Relaxed structures: CdZn5O6

The amount of In in CdZn5O6 was varied, by putting it in place of one Zn atom (site 2 of 5) in cells of 36 and 12 atoms. In each cell the atoms and the lattice relaxed.

In substituting for Zn (site 2 of 5) in CdZn5O6 (P3m1), 6.67% In, relaxed in PBE (VASP):
{"group": "P31m", "cell": {"a": 5.816, "c": 16.457}, "sites": [["Cd", "3c", 0, 0.668, 0.4953], ["In", "1a", 0, 0, 0.0023], ["O", "1a", 0, 0, 0.1954], ["O", "1a", 0, 0, 0.5569], ["O", "1a", 0, 0, 0.8739], ["O", "2b", "1/3", "2/3", 0.2004], ["O", "2b", "1/3", "2/3", 0.5555], ["O", "2b", "1/3", "2/3", 0.8772], ["O", "3c", 0, 0.6527, 0.0411], ["O", "3c", 0, 0.6658, 0.7149], ["O", "3c", 0, 0.6684, 0.3575], ["Zn", "1a", 0, 0, 0.3213], ["Zn", "1a", 0, 0, 0.6761], ["Zn", "2b", "1/3", "2/3", 0.3243], ["Zn", "2b", "1/3", "2/3", 0.6747], ["Zn", "2b", "1/3", "2/3", 0.9984], ["Zn", "3c", 0, 0.66, 0.8346], ["Zn", "3c", 0, 0.6615, 0.1671]]}

In substituting for Zn (site 2 of 5) in CdZn5O6 (P3m1), 20% In, spin-polarized, relaxed in PBE (VASP):
12
Lattice="1.696 2.9376 0 -3.3921 0 0 0 0 16.7795" pbc="T T T"
In 0 1.958 0.07
O 0 1.958 2.254
Zn 0 0 2.929
O 0 0 4.889
Zn 0 1.958 5.535
O 0 1.958 7.492
Cd 0 0 8.465
O 0 0 10.748
Zn 0 1.958 11.261
O 0 1.958 13.327
Zn 0 0 13.789
O 0 0 15.903
